Relaxed structures from a DFT study of H on O's site in PbZrO3 (Pbam)

They can include metastable forms and reference structures, such as a clean host or a free molecule. Learned potentials proposed many of the starting structures, and made any amorphous part.

A periodic cell (HO47Pb16Zr16, charge -3, atomic moments summing to 1.1 μB), relaxed in r2SCAN:
80
Lattice="-5.9157 0 8.2202 5.9157 0 8.2202 0 11.8259 0" pbc="T T T"
O -0.152 8.992 1.794
O 0.118 2.856 1.944
Zr -1.42 7.372 2.032
Zr -1.519 1.493 2.142
Zr 1.437 4.483 2.05
Zr 1.436 10.454 2.072
O 0.039 5.949 2.151
H -0.097 11.713 2.917
Pb 1.351 1.482 3.967
O -1.884 1.742 4.127
O 1.624 4.113 4.101
Pb 1.788 7.562 4.121
O -1.591 7.656 4.054
O 1.513 10.076 4.107
Pb -1.839 4.474 4.151
Pb -1.264 10.352 4.344
O -2.941 5.879 5.736
O 2.979 5.898 5.785
O -0.02 11.8 5.82
O 2.925 0.045 6.082
Zr -1.489 1.491 6.136
O -0.011 5.913 6.054
Zr -1.427 7.397 6.148
O -3.159 8.666 6.102
O -0.163 8.989 6.137
Zr -4.416 10.366 6.138
O -2.868 11.736 6.076
Zr 4.372 1.462 6.161
Zr 1.394 4.448 6.15
Zr 1.543 10.382 6.191
O 3.138 3.143 6.279
O 2.717 8.665 6.298
O -2.768 3.122 6.398
O 0.08 2.913 6.524
O -1.258 1.114 8.217
O 4.536 1.588 8.209
Pb 4.151 4.195 8.227
Pb -1.767 4.274 8.24
O -4.206 4.759 8.218
O 1.791 4.772 8.208
O 4.083 7.066 8.213
O -1.745 7.299 8.207
Pb 1.752 7.454 8.197
O -4.115 10.181 8.203
O 1.198 10.507 8.211
Pb -4.248 7.745 8.256
Pb -1.479 10.431 8.282
Pb -4.794 1.302 8.403
Pb 1.157 1.499 8.381
Pb 4.691 10.589 8.434
O 0.044 2.959 9.948
O -2.843 2.994 9.974
O 3.011 2.974 10.019
O 2.673 8.632 10.134
O -0.313 9.145 10.22
Zr 1.534 10.385 10.245
O 3.181 11.642 10.208
Zr -1.539 1.448 10.324
Zr 1.407 4.487 10.268
Zr -1.471 7.376 10.26
O -3.23 8.643 10.26
O -2.539 11.443 10.277
O 0.262 0.223 10.408
O 0.079 6.028 10.376
O -2.861 5.831 10.612
O 3.021 5.82 10.626
Pb -1.299 10.222 12.118
O -1.21 1.645 12.326
O 1.643 4.044 12.302
Pb 1.825 7.468 12.348
O 1.3 10.164 12.31
O -1.616 7.772 12.351
Pb 1.267 1.616 12.499
Pb -1.797 4.496 12.5
O -0.021 5.924 14.182
O 0.106 2.925 14.375
Zr 1.406 4.468 14.437
Zr -1.413 7.427 14.422
O 0.051 0.039 14.494
O -0.084 8.935 14.653

A periodic cell (HO47Pb16Zr16, charge -2, atomic moments summing to 0.6 μB), relaxed in r2SCAN:
80
Lattice="-5.9157 0 8.2202 5.9157 0 8.2202 0 11.8259 0" pbc="T T T"
O -0.164 8.978 1.761
O 0.119 2.833 1.861
Zr -1.417 7.352 2.031
Zr 1.41 10.472 2.049
Zr -1.521 1.501 2.115
Zr 1.422 4.44 2.068
O 0.05 5.938 2.125
H -0.023 11.779 2.88
O -1.362 1.811 4.129
O 1.581 4.117 4.103
O -1.538 7.642 4.063
Pb 1.776 7.56 4.09
O 1.381 10.039 4.111
Pb -1.823 4.479 4.178
Pb 1.215 1.462 4.304
Pb -1.224 10.339 4.324
O -0.002 0.005 5.788
O -2.954 5.897 5.761
O 2.966 5.902 5.78
O -2.902 11.774 5.934
O 2.85 0.101 5.965
O -0.034 5.902 6.099
O -3.152 8.688 6.062
Zr -1.563 1.482 6.186
Zr 4.368 1.452 6.171
O 3.158 3.158 6.235
Zr 1.4 4.469 6.155
Zr -1.443 7.396 6.151
Zr 1.547 10.349 6.196
O -2.754 3.132 6.325
O 2.706 8.66 6.265
O -0.206 9.036 6.251
O 0.195 2.801 6.377
O -1.223 1.121 8.203
O 4.486 1.556 8.196
Pb 4.167 4.2 8.232
O -4.181 4.729 8.214
O 1.809 4.736 8.211
O 4.076 7.052 8.207
O -1.77 7.33 8.211
Pb 1.747 7.405 8.235
O -4.088 10.192 8.185
O 1.194 10.573 8.214
Pb -1.819 4.33 8.307
Pb -4.247 7.738 8.292
Pb -1.393 10.323 8.295
Pb 1.182 1.506 8.361
Pb -4.751 1.283 8.455
Pb 4.677 10.562 8.454
O 0.048 2.972 9.935
O -2.866 2.953 9.996
O 3.015 2.955 10.09
O 2.668 8.627 10.156
O -0.321 9.158 10.178
Zr -1.505 1.452 10.294
Zr 1.414 4.481 10.287
O 0.104 6.049 10.317
Zr -1.473 7.355 10.272
O -3.224 8.671 10.272
Zr 1.551 10.384 10.257
O 3.193 11.643 10.303
O 0.252 0.219 10.439
O -2.663 11.587 10.404
O -2.844 5.804 10.543
O 3.024 5.826 10.605
Pb -1.284 10.217 12.128
O -1.278 1.69 12.312
O 1.624 4.08 12.309
Pb 1.816 7.469 12.343
O -1.597 7.755 12.339
O 1.253 10.124 12.297
Pb 1.159 1.592 12.525
Pb -1.774 4.468 12.54
O -0.046 5.911 14.199
O 0.09 2.925 14.348
O 0.042 0.052 14.376
Zr 1.397 4.478 14.43
Zr -1.425 7.428 14.424
Zr 1.491 10.349 14.358
O -0.107 8.954 14.649

A periodic cell (HO47Pb16Zr16, atomic moments summing to 0.5 μB), relaxed in r2SCAN:
80
Lattice="-5.9157 0 8.2202 5.9157 0 8.2202 0 11.8259 0" pbc="T T T"
H -0.021 11.806 1.528
O 0.248 2.726 1.92
O -0.264 9.099 1.934
Zr 1.412 4.432 2.059
Zr -1.42 7.388 2.059
O -0.009 5.906 2.238
Pb 1.147 1.391 4.067
O -1.367 1.819 4.131
O 1.602 4.074 4.115
Pb -1.78 4.467 4.08
Pb 1.776 7.336 4.13
O -1.619 7.756 4.116
O 1.318 10.023 4.124
Pb -1.161 10.366 4.118
O -2.931 5.877 5.779
O 2.951 5.917 5.772
O 0.009 0.014 5.897
O 0.021 5.933 6.013
Zr 4.339 1.44 6.138
Zr -4.357 10.369 6.142
O -2.937 11.805 6.082
O 2.959 11.794 6.075
Zr -1.541 1.469 6.16
Zr 1.403 4.43 6.158
Zr -1.418 7.373 6.159
Zr 1.529 10.345 6.165
O 3.151 3.132 6.297
O -3.184 8.667 6.288
O 2.754 8.711 6.403
O -0.2 9.004 6.419
O 0.135 2.858 6.464
O -2.814 3.06 6.458
Pb -4.775 1.49 8.077
Pb 4.77 10.354 8.114
O -1.213 1.193 8.241
Pb 1.149 1.517 8.237
O 4.553 1.568 8.203
Pb 4.182 4.209 8.169
Pb -1.777 4.319 8.218
O -4.171 4.726 8.235
O 1.803 4.704 8.224
O -1.81 7.13 8.223
O 4.157 7.117 8.234
Pb 1.765 7.479 8.225
Pb -4.187 7.579 8.173
O -4.58 10.241 8.205
Pb -1.178 10.287 8.242
O 1.196 10.598 8.234
O 0.221 2.799 10.129
O -2.729 3.114 10.088
O 3.15 3.088 10.139
O -3.15 8.731 10.136
O 2.716 8.694 10.098
O -0.229 9.013 10.131
Zr -1.574 1.412 10.276
Zr 4.384 1.504 10.282
Zr 1.431 4.474 10.265
Zr -1.439 7.337 10.271
Zr -4.387 10.294 10.278
Zr 1.558 10.395 10.275
O -3.096 0.055 10.403
O 0 5.909 10.405
O 3.084 11.753 10.396
O 0.005 0.002 10.486
O -2.969 5.901 10.682
O 2.963 5.915 10.682
Pb 1.136 1.657 12.245
O -1.264 1.719 12.329
O 1.632 4.053 12.329
Pb -1.839 4.394 12.339
Pb 1.822 7.419 12.338
O -1.634 7.76 12.33
Pb -1.146 10.141 12.273
O 1.262 10.094 12.329
O 0.012 5.925 14.248
Zr 1.429 4.465 14.391
Zr -1.434 7.351 14.397
O 0.005 0.007 14.5
O 0.183 2.837 14.514
O -0.225 9.011 14.493

A periodic cell (HO47Pb16Zr16, charge -5), relaxed in r2SCAN:
80
Lattice="-5.9157 0 8.2202 5.9157 0 8.2202 0 11.8259 0" pbc="T T T"
O -0.052 8.891 1.624
Zr 1.437 4.467 2.024
Zr -1.416 7.365 2.017
Zr -1.377 1.321 2.112
O -0.006 3.045 2.07
Zr 1.344 10.419 2.096
O 0.076 5.99 2.168
H -0.615 11.224 2.364
Pb -1.723 4.285 3.845
Pb 1.179 1.277 3.86
Pb 1.854 7.455 4.044
O 1.657 4.313 4.118
O -1.48 7.655 4.102
O 1.262 10.043 4.143
O -1.431 1.82 4.164
Pb -1.304 10.312 4.431
O 0.056 0.071 5.858
O -2.875 11.737 5.899
O -2.825 5.854 6.023
O 3.001 5.917 5.953
O 3.05 11.78 6.015
Zr 1.449 4.399 6.146
O -3.142 8.723 6.1
Zr -1.562 1.468 6.175
Zr -1.417 7.329 6.155
O 2.732 8.674 6.248
Zr 1.577 10.366 6.189
O 3.129 3.086 6.269
O 0.144 6.018 6.257
O -2.819 3.062 6.425
O -0.213 9.076 6.352
O 0.059 2.941 6.528
Pb 1.779 7.228 8.038
Pb -1.83 4.384 8.106
O -1.226 1.136 8.24
Pb 1.165 1.514 8.199
O 4.446 1.546 8.227
Pb 4.252 4.068 8.233
O -4.201 4.717 8.221
O 1.823 4.67 8.227
O 4.133 7.11 8.216
O -1.701 7.466 8.241
O -3.913 10.239 8.243
Pb -1.331 10.19 8.245
O 1.244 10.657 8.224
Pb -4.886 0.885 8.329
Pb -4.197 7.758 8.258
Pb 4.688 10.563 8.317
O 0.213 2.808 10.035
O -2.77 3.119 10.078
O -0.203 9.08 10.146
O 3.161 3.063 10.223
Zr 1.583 10.329 10.249
Zr -1.572 1.477 10.278
Zr 1.458 4.468 10.279
O 0.068 5.956 10.275
Zr -1.409 7.354 10.3
O 2.771 8.677 10.255
O -3.162 8.745 10.374
O 2.799 0.14 10.54
O 3.06 5.843 10.536
O -2.902 5.943 10.529
O 0.013 0.026 10.608
O -2.847 11.737 10.613
Pb 1.31 1.43 12.101
Pb -1.266 10.371 12.097
O -1.371 1.933 12.279
O 1.648 4.212 12.326
O 1.373 9.966 12.313
Pb -1.8 4.342 12.45
O -1.505 7.628 12.362
Pb 1.832 7.596 12.39
O -0.004 0.017 13.552
Zr -1.408 1.42 14.316
O 0.092 5.997 14.291
Zr 1.423 4.439 14.378
Zr -1.373 7.38 14.411
Zr 1.398 10.446 14.406
O 0.017 3 14.482
O -0.078 8.975 14.71

A periodic cell (HO47Pb16Zr16, charge -5, atomic moments summing to 1.2 μB), relaxed in r2SCAN:
80
Lattice="-5.9157 0 8.2202 5.9157 0 8.2202 0 11.8259 0" pbc="T T T"
O -0.119 9.024 1.771
O -0.148 3.169 2.023
Zr 1.429 4.469 2.023
Zr -1.395 7.389 2.007
Zr -1.408 1.407 2.081
Zr 1.489 10.365 2.076
O 0.128 6.064 2.189
H -0.009 11.804 2.9
Pb -1.691 4.283 3.801
Pb 1.85 7.463 4.001
O 1.608 4.224 4.098
O -1.546 7.592 4.087
O 1.324 9.998 4.141
O -1.335 1.806 4.158
Pb 1.274 1.433 4.333
Pb -1.245 10.345 4.342
O 0.044 0.023 5.821
O -2.825 11.667 5.836
O 2.927 0.054 5.885
O 2.979 5.895 6.014
O 3.103 3.064 6.109
Zr 1.441 4.445 6.138
O -2.845 5.844 6.138
Zr -1.431 7.335 6.13
O -3.148 8.693 6.059
Zr -1.602 1.446 6.179
O 0.094 5.985 6.237
Zr 1.602 10.337 6.181
O 2.754 8.669 6.269
O -0.21 9.072 6.314
O 0.161 2.812 6.354
O -2.83 3.041 6.365
Pb -1.901 4.381 8.094
Pb 1.849 7.27 8.083
Pb -4.177 7.699 8.146
O -1.236 1.188 8.215
Pb 1.229 1.571 8.236
O 4.004 1.607 8.21
Pb 4.2 4.068 8.201
O 1.769 4.49 8.215
O -4.227 4.618 8.214
O 4.181 7.165 8.207
O -1.715 7.512 8.22
O -3.922 10.043 8.213
Pb -1.287 10.16 8.222
O 1.252 10.643 8.211
Pb -4.903 0.917 8.373
Pb 4.665 10.68 8.403
O 0.172 2.811 10.109
O -2.823 3.084 10.104
O -0.212 9.078 10.133
Zr -1.607 1.466 10.25
O 0.089 5.98 10.204
O 2.728 8.637 10.213
Zr 1.6 10.341 10.239
O 3.082 3.026 10.321
Zr 1.442 4.469 10.289
Zr -1.411 7.332 10.28
O 3.091 5.802 10.422
O -2.91 5.925 10.449
O -3.16 8.704 10.37
O 0.035 0.03 10.587
O 2.846 0.105 10.646
O -2.802 11.666 10.642
Pb 1.295 1.429 12.07
Pb -1.226 10.366 12.115
O -1.447 1.85 12.279
O 1.617 4.286 12.33
O -1.545 7.573 12.339
O 1.374 9.963 12.293
Pb 1.804 7.633 12.372
Pb -1.759 4.209 12.496
O 0.012 0.01 13.575
O 0.075 5.974 14.309
Zr -1.371 1.388 14.383
O -0.073 3.042 14.425
Zr 1.407 4.439 14.362
Zr -1.361 7.387 14.388
Zr 1.407 10.449 14.42
O -0.028 8.923 14.582

A periodic cell (HO47Pb16Zr16, charge -4, atomic moments summing to 0.6 μB), relaxed in r2SCAN:
80
Lattice="-5.9157 0 8.2202 5.9157 0 8.2202 0 11.8259 0" pbc="T T T"
O -0.141 9.013 1.713
O -0.064 3.1 1.972
Zr 1.427 4.452 2.027
Zr -1.395 7.368 2.019
Zr -1.401 1.395 2.105
Zr 1.471 10.32 2.103
O 0.129 6.049 2.201
H -0.051 11.777 2.92
Pb -1.755 4.338 3.89
O 1.635 4.128 4.099
Pb 1.838 7.405 4.07
O -1.544 7.648 4.084
O 1.329 9.998 4.146
O -1.328 1.843 4.159
Pb 1.249 1.431 4.265
Pb -1.277 10.326 4.373
O 0.042 0.033 5.822
O -2.87 11.718 5.824
O 3.022 5.866 5.852
O 2.955 0.019 5.955
O -2.839 5.848 5.987
O 0.118 5.993 6.143
Zr -1.418 7.328 6.135
O -3.181 8.692 6.113
Zr -1.595 1.457 6.17
O 3.11 3.054 6.222
Zr 1.454 4.43 6.152
Zr 1.59 10.328 6.191
O 2.727 8.642 6.28
O -0.229 9.075 6.325
O 0.141 2.844 6.42
O -2.816 3.06 6.402
Pb -1.856 4.388 8.135
Pb -4.188 7.7 8.136
O -1.224 1.14 8.207
Pb 1.162 1.539 8.22
O 4.388 1.576 8.209
Pb 4.249 4.062 8.23
O 1.787 4.637 8.209
O -4.184 4.751 8.213
O 4.133 7.098 8.212
Pb 1.8 7.303 8.204
O -1.737 7.387 8.222
O -3.941 10.234 8.232
Pb -1.299 10.203 8.224
O 1.223 10.645 8.219
Pb -4.923 0.841 8.352
Pb 4.657 10.632 8.377
O 0.159 2.83 10.045
O -2.817 3.086 10.001
O -0.227 9.076 10.105
O 3.095 3.01 10.223
O 2.703 8.618 10.185
Zr 1.585 10.334 10.247
Zr -1.604 1.477 10.262
Zr 1.448 4.455 10.272
O 0.098 5.983 10.255
Zr -1.414 7.335 10.295
O -3.178 8.686 10.33
O 3.084 5.812 10.491
O 0.027 0.041 10.578
O 2.859 0.085 10.624
O -2.877 5.889 10.589
O -2.877 11.722 10.56
Pb 1.306 1.417 12.082
Pb -1.229 10.353 12.104
O -1.496 1.881 12.265
O 1.653 4.229 12.321
O -1.498 7.652 12.349
O 1.332 9.94 12.292
Pb 1.802 7.574 12.394
Pb -1.785 4.337 12.466
O -0.007 0.022 13.536
Zr -1.411 1.415 14.318
O 0.089 5.995 14.297
Zr 1.414 4.44 14.37
Zr -1.381 7.391 14.403
Zr 1.385 10.448 14.404
O 0.002 2.995 14.452
O -0.082 8.964 14.663

A periodic cell (HO47Pb16Zr16, atomic moments summing to 0.5 μB), relaxed in r2SCAN:
80
Lattice="-5.9157 0 8.2202 5.9157 0 8.2202 0 11.8259 0" pbc="T T T"
O -0.139 8.974 1.647
O 0.184 2.808 1.887
Zr -1.431 7.383 2.043
Zr 1.406 4.479 2.058
Zr 1.474 10.354 2.096
O -0.02 5.906 2.225
O -0.06 11.778 2.381
Pb 1.099 1.538 4.138
O -1.366 1.796 4.127
O 1.631 4.062 4.114
Pb -1.811 4.469 4.064
Pb 1.818 7.418 4.074
O -1.545 7.726 4.07
O 1.286 10.012 4.1
Pb -1.212 10.346 4.264
O -2.916 5.866 5.783
O 2.981 5.888 5.807
O -0.023 11.824 5.8
O 2.921 0.013 6.041
O 0.015 5.93 6.06
O -3.171 8.681 6.109
O -2.95 11.755 6.146
Zr -1.561 1.468 6.188
Zr 4.362 1.463 6.154
Zr 1.413 4.457 6.16
Zr -1.428 7.375 6.156
Zr 1.521 10.369 6.18
O -0.244 9.066 6.326
O 0.175 2.809 6.369
O -2.804 3.058 6.438
O 3.115 3.077 6.401
O 2.762 8.74 6.396
O -1.162 1.134 8.223
O 4.701 1.216 8.222
Pb 1.212 1.541 8.22
Pb -4.735 1.634 8.22
Pb -1.822 4.398 8.223
Pb 4.146 4.368 8.217
O -4.197 4.625 8.22
O 1.771 4.761 8.221
O 4.081 7.004 8.219
O -1.757 7.27 8.219
Pb 1.745 7.425 8.226
Pb -4.233 7.754 8.227
Pb -1.28 10.287 8.224
Pb 4.652 10.361 8.237
O 1.155 10.66 8.221
H -4.951 10.875 8.221
O -2.791 3.07 10.009
O 3.137 3.102 10.05
O 2.793 8.771 10.026
O 0.189 2.796 10.072
O -0.218 9.042 10.103
Zr -1.564 1.463 10.256
Zr 4.355 1.457 10.289
Zr 1.407 4.458 10.279
Zr -1.431 7.384 10.285
O -3.164 8.689 10.317
Zr 1.515 10.361 10.27
O -2.978 11.779 10.296
O 2.882 0.046 10.392
O -0.015 5.903 10.384
O 2.959 5.908 10.632
O -0.041 11.813 10.65
O -2.929 5.871 10.652
Pb -1.198 10.368 12.23
Pb 1.102 1.519 12.292
O -1.371 1.804 12.314
O 1.632 4.066 12.323
Pb -1.809 4.472 12.343
O 1.286 10.009 12.346
Pb 1.804 7.401 12.398
O -1.559 7.725 12.371
O -0.041 11.796 14.036
O 0.017 5.939 14.21
Zr 1.411 4.471 14.379
Zr -1.428 7.378 14.403
Zr 1.477 10.353 14.361
O 0.166 2.828 14.564
O -0.16 8.992 14.778

A periodic cell (HO95Pb32Zr32, charge +1), relaxed in r2SCAN:
160
Lattice="0 11.8259 -8.2202 0 -11.8259 -8.2202 -11.8314 0 -8.2202" pbc="T T T"
O -8.883 0.004 -22.478
O -10.465 -1.847 -20.559
Pb -10.686 1.513 -20.577
O -10.202 4.053 -20.535
O -5.904 0.003 -18.869
O -11.81 5.925 -18.667
Zr -10.319 -1.499 -18.604
Zr -10.407 -7.381 -18.486
O -8.884 -0.034 -18.519
Zr -7.466 1.443 -18.485
Zr -10.405 4.431 -18.479
O -6.106 -2.822 -18.253
O -11.639 2.811 -18.231
O -5.737 2.823 -18.236
O -8.691 3.077 -18.224
O -9.037 -3.053 -18.146
Pb -10.599 -10.292 -16.431
Pb -7.65 -7.441 -16.431
O -10.065 -7.119 -16.431
O -7.668 -4.83 -16.432
Pb -10.117 -4.359 -16.432
Pb -7.188 -1.533 -16.431
H -10.688 -1.123 -16.431
O -4.708 -1.137 -16.432
O -7.069 1.133 -16.432
O -1.177 1.146 -16.432
Pb -10.639 1.525 -16.431
Pb -4.729 1.543 -16.432
Pb -7.64 4.365 -16.43
O -10.048 4.786 -16.431
O -7.697 7.04 -16.432
Pb -10.073 7.42 -16.428
O -9.032 -3.05 -14.725
O -11.603 -9.056 -14.573
O -8.659 -8.716 -14.588
O -3.147 -3.1 -14.609
O -6.101 -2.826 -14.615
O -0.208 -2.797 -14.595
O -11.636 2.811 -14.635
O -5.733 2.821 -14.627
O -8.686 3.08 -14.639
O -2.752 3.102 -14.58
O -9.063 8.725 -14.63
Zr -7.451 -10.366 -14.373
Zr -10.405 -7.381 -14.376
Zr -4.495 -7.384 -14.373
Zr -7.349 -4.445 -14.385
Zr -4.393 -1.476 -14.386
Zr -7.464 1.444 -14.378
Zr -1.535 1.474 -14.383
Zr -10.405 4.432 -14.382
Zr -4.499 4.444 -14.371
Zr -7.33 7.376 -14.373
Zr -10.288 10.356 -14.4
Zr -10.317 -1.499 -14.261
O -8.882 -0.034 -14.346
O -5.917 -5.912 -14.214
O -2.909 -0.046 -14.166
O -11.815 5.921 -14.197
O -5.923 5.903 -14.229
O -8.892 -5.906 -13.982
O -2.958 -5.899 -13.984
O -5.902 0.002 -13.996
O -0.002 -0.021 -13.986
O -8.876 5.91 -13.986
O -2.967 5.94 -14.008
Pb -4.128 -4.475 -12.352
Pb -1.254 -1.406 -12.435
Pb -10.04 7.306 -12.374
Pb -4.767 -10.369 -12.326
O -7.268 -10.01 -12.312
O -4.291 -7.731 -12.32
Pb -7.703 -7.407 -12.34
Pb -1.801 -7.379 -12.308
Pb -10.04 -4.52 -12.264
O -7.551 -4.069 -12.323
O -1.621 -4.044 -12.307
O -4.581 -1.851 -12.315
O -10.461 -1.847 -12.307
Pb -7.048 -1.498 -12.312
Pb -10.686 1.513 -12.283
Pb -4.763 1.455 -12.319
O -7.264 1.817 -12.332
O -1.289 1.81 -12.316
O -10.201 4.057 -12.327
O -4.289 4.094 -12.322
Pb -7.705 4.419 -12.305
Pb -1.801 4.446 -12.337
Pb -4.13 7.35 -12.282
O -7.552 7.755 -12.32
O -4.584 9.975 -12.328
Pb -7.048 10.326 -12.327
O -8.873 -5.919 -10.659
O -11.829 -0.014 -10.654
O -5.916 -0.002 -10.651
O -8.89 5.918 -10.661
O -2.955 5.924 -10.659
O -2.966 -5.886 -10.635
O -0.015 -0.045 -10.57
O -2.979 0.016 -10.45
O -5.92 -5.918 -10.419
O -0.016 -5.938 -10.437
O -8.879 0.001 -10.388
O -5.913 5.917 -10.427
Zr -1.536 -10.352 -10.261
Zr -4.499 -7.382 -10.272
Zr -7.33 -4.45 -10.269
Zr -1.409 -4.44 -10.273
Zr -4.375 -1.468 -10.267
Zr -7.449 1.461 -10.27
Zr -1.541 1.459 -10.264
Zr -4.495 4.44 -10.268
Zr -7.349 7.38 -10.258
Zr -1.417 7.376 -10.271
Zr -4.395 10.351 -10.255
Zr -10.287 -1.469 -10.244
O -2.757 -8.726 -10.064
O -11.607 2.774 -10.068
O -8.664 3.105 -10.053
O -0.217 9.037 -10.052
O -9.07 -3.106 -10.015
O -6.097 -2.82 -10.027
O -5.726 2.818 -10.037
O -2.763 3.102 -10.028
O -3.153 8.722 -10.037
O -3.075 -3.037 -9.945
O -0.1 -2.868 -9.886
Pb -1.749 -7.405 -8.213
O -4.118 -7.078 -8.212
O -1.77 -4.837 -8.212
Pb -4.142 -4.389 -8.211
Pb -1.262 -1.561 -8.207
Pb -7.12 -1.523 -8.21
O -10.67 -1.141 -8.212
O -4.742 -1.111 -8.212
O -7.092 1.147 -8.211
O -1.214 1.163 -8.213
Pb -4.701 1.526 -8.21
Pb -1.744 4.363 -8.21
O -4.134 4.782 -8.211
O -1.76 7.068 -8.211
Pb -4.173 7.434 -8.21
Pb -1.238 10.287 -8.206
O -3.071 -3.033 -6.483
O -0.097 -2.871 -6.534
O -6.091 -2.825 -6.399
O -5.722 2.815 -6.384
O -2.76 3.105 -6.392
Zr -4.375 -1.468 -6.155
Zr -1.54 1.458 -6.158
Zr -1.411 -4.441 -6.149
Zr -1.417 7.38 -6.148
O -0.019 -5.942 -5.988
O -2.982 0.02 -5.975
O -0.011 -0.044 -5.859
O -5.919 -0.004 -5.774
O -1.623 -4.048 -4.115
O -1.29 1.814 -4.108
Pb -1.251 -1.417 -3.984
O -2.908 -0.049 -2.253

A periodic cell (HO95Pb32Zr32, charge -1), relaxed in r2SCAN:
160
Lattice="0 11.8259 -8.2202 0 -11.8259 -8.2202 -11.8314 0 -8.2202" pbc="T T T"
O -8.879 -0.005 -22.493
O -10.168 4.072 -20.558
O -10.529 -1.805 -20.534
Pb -10.711 1.537 -20.525
O -5.936 -0.01 -18.869
O -11.812 -5.89 -18.64
O -11.828 5.888 -18.614
Zr -10.401 -7.36 -18.491
O -9.084 -3.18 -18.525
Zr -10.324 -1.504 -18.497
Zr -7.461 1.455 -18.486
Zr -10.402 4.417 -18.484
O -8.953 0.016 -18.428
O -11.616 2.777 -18.399
O -6.106 -2.802 -18.288
O -8.644 3.118 -18.286
O -5.728 2.814 -18.249
Pb -10.59 -10.272 -16.441
Pb -7.697 -7.469 -16.441
O -10.065 -7.091 -16.441
O -7.694 -4.583 -16.44
Pb -10.091 -4.226 -16.439
H -9.884 -1.994 -16.441
Pb -7.129 -1.538 -16.441
O -4.723 -1.151 -16.441
O -7.061 1.137 -16.441
O -1.172 1.148 -16.44
Pb -10.612 1.252 -16.441
Pb -4.698 1.531 -16.441
Pb -7.654 4.381 -16.441
O -10.041 4.789 -16.441
O -7.712 7.046 -16.441
Pb -10.089 7.425 -16.44
O -8.686 -8.761 -14.67
O -2.775 3.094 -14.664
O -11.628 -9.012 -14.605
O -3.133 -3.089 -14.616
O -6.105 -2.802 -14.593
O -5.727 2.813 -14.633
O -8.643 3.118 -14.595
O -9.061 8.727 -14.6
O -8.951 0.015 -14.454
O -11.615 2.777 -14.483
Zr -7.452 -10.373 -14.377
Zr -10.401 -7.36 -14.39
Zr -4.488 -7.376 -14.372
Zr -7.322 -4.452 -14.371
O -9.085 -3.18 -14.356
Zr -10.324 -1.503 -14.385
Zr -4.379 -1.476 -14.385
Zr -7.46 1.456 -14.395
Zr -1.54 1.478 -14.402
Zr -10.402 4.416 -14.397
Zr -4.482 4.434 -14.382
Zr -7.332 7.37 -14.392
Zr -10.291 10.357 -14.383
O -5.887 -5.902 -14.268
O -11.827 5.888 -14.266
O -5.878 5.928 -14.283
O -11.811 -5.89 -14.241
O -2.971 0.009 -14.21
O -8.825 -5.958 -14.012
O -2.95 -5.9 -13.993
O -5.935 -0.01 -14.011
O -0.031 -0.023 -14.023
O -8.846 5.89 -14.012
O -2.923 5.894 -14.011
Pb -10.005 -4.412 -12.381
Pb -1.184 -1.4 -12.391
Pb -10.711 1.537 -12.356
O -1.349 1.845 -12.359
Pb -7.723 4.446 -12.375
Pb -4.107 7.396 -12.386
O -7.449 7.703 -12.357
Pb -7.03 10.299 -12.351
Pb -4.756 -10.386 -12.337
O -7.289 -10.04 -12.322
O -4.279 -7.741 -12.324
Pb -7.724 -7.38 -12.286
Pb -1.784 -7.353 -12.343
Pb -4.107 -4.431 -12.277
O -7.45 -4.123 -12.304
O -1.574 -4.087 -12.315
O -10.53 -1.806 -12.347
O -4.606 -1.832 -12.323
Pb -7.03 -1.527 -12.31
Pb -4.755 1.439 -12.323
O -7.289 1.786 -12.339
O -10.168 4.072 -12.323
O -4.279 4.085 -12.337
Pb -1.784 4.473 -12.318
Pb -10.005 7.412 -12.28
O -4.606 9.995 -12.338
O -5.915 -0.016 -10.654
O -0.069 -0.03 -10.683
O -2.95 5.926 -10.668
O -8.846 -5.936 -10.649
O -2.924 -5.932 -10.649
O -8.825 5.868 -10.65
O -3.01 0.058 -10.49
O -5.88 -5.899 -10.379
O -8.881 -0.004 -10.388
O -5.889 5.922 -10.393
Zr -1.541 -10.348 -10.259
Zr -4.483 -7.392 -10.279
Zr -7.333 -4.456 -10.269
Zr -1.415 -4.423 -10.258
Zr -10.292 -1.469 -10.278
Zr -4.353 -1.464 -10.259
Zr -7.452 1.453 -10.284
Zr -1.547 1.497 -10.3
Zr -4.488 4.45 -10.289
Zr -7.322 7.374 -10.29
Zr -1.408 7.368 -10.291
Zr -4.38 10.35 -10.276
O -9.063 -3.1 -10.063
O -3.185 -3.148 -10.119
O -11.63 2.815 -10.056
O -2.749 3.14 -10.08
O -2.777 -8.733 -9.996
O -6.108 -2.808 -10.022
O -5.717 2.812 -10.049
O -8.687 3.065 -9.99
O -3.134 8.736 -10.047
O -0.186 9.001 -10.026
O -0.12 -2.846 -9.908
Pb -1.74 -7.405 -8.221
O -4.126 -7.027 -8.22
O -1.817 -4.805 -8.22
Pb -4.185 -4.421 -8.22
Pb -7.131 -1.529 -8.22
Pb -1.041 -1.323 -8.221
O -10.648 -1.156 -8.22
O -4.738 -1.124 -8.221
O -7.067 1.135 -8.22
O -1.266 1.324 -8.22
Pb -4.707 1.532 -8.221
Pb -1.735 4.364 -8.222
O -4.105 4.759 -8.22
O -1.776 7.046 -8.22
Pb -4.145 7.421 -8.22
Pb -1.199 10.284 -8.22
O -0.118 -2.847 -6.533
O -6.107 -2.808 -6.419
O -5.716 2.812 -6.392
O -2.747 3.141 -6.36
O -0.184 9.001 -6.414
O -3.184 -3.148 -6.32
Zr -1.415 -4.423 -6.183
Zr -4.353 -1.464 -6.182
Zr -1.546 1.497 -6.14
Zr -1.407 7.367 -6.15
O -3.007 0.057 -5.951
O -5.914 -0.016 -5.787
O -0.067 -0.03 -5.756
O -1.574 -4.087 -4.126
Pb -1.184 -1.4 -4.05
O -1.349 1.845 -4.082
O -0.032 -0.023 -2.417
O -2.973 0.011 -2.229
